Relaxed structures: Sc2InAl2N5

Biaxial strain was applied to Sc2InAl2N5 in the (0001) plane. Positive strain is tensile. Indices refer to the conventional cell of the ordered crystal (R-3m). The atoms and the rest of the lattice relaxed, so that the only stress is the imposed one.

Sc2InAl2N5 (R-3m), +1.5% biaxial strain in the (0001) plane, relaxed in PBEsol (VASP):
{"group": "R-3m", "cell": {"a": 3.123, "c": 37.519}, "sites": [["Al", "6c", 0, 0, 0.0991], ["In", "3b", 0, 0, 0.5], ["N", "3a", 0, 0, 0], ["N", "6c", 0, 0, 0.2049], ["N", "6c", 0, 0, 0.4026], ["Sc", "6c", 0, 0, 0.2986]]}

Sc2InAl2N5 (R-3m), +3% biaxial strain in the (0001) plane, relaxed in PBEsol (VASP):
{"group": "R-3m", "cell": {"a": 3.169, "c": 37.293}, "sites": [["Al", "6c", 0, 0, 0.0991], ["In", "3b", 0, 0, 0.5], ["N", "3a", 0, 0, 0], ["N", "6c", 0, 0, 0.2048], ["N", "6c", 0, 0, 0.4025], ["Sc", "6c", 0, 0, 0.2986]]}

Sc2InAl2N5 (R-3m), +4.5% biaxial strain in the (0001) plane, relaxed in PBEsol (VASP):
{"group": "R-3m", "cell": {"a": 3.215, "c": 37.065}, "sites": [["Al", "6c", 0, 0, 0.0991], ["In", "3b", 0, 0, 0.5], ["N", "3a", 0, 0, 0], ["N", "6c", 0, 0, 0.2048], ["N", "6c", 0, 0, 0.4024], ["Sc", "6c", 0, 0, 0.2987]]}

Sc2InAl2N5 (R-3m), +4.5% biaxial strain in the (0001) plane, other dimensions held, relaxed in PBEsol (VASP):
{"group": "R-3m", "cell": {"a": 3.215, "c": 37.744}, "sites": [["Al", "6c", 0, 0, 0.0991], ["In", "3b", 0, 0, 0.5], ["N", "3a", 0, 0, 0], ["N", "6c", 0, 0, 0.2048], ["N", "6c", 0, 0, 0.4023], ["Sc", "6c", 0, 0, 0.2987]]}
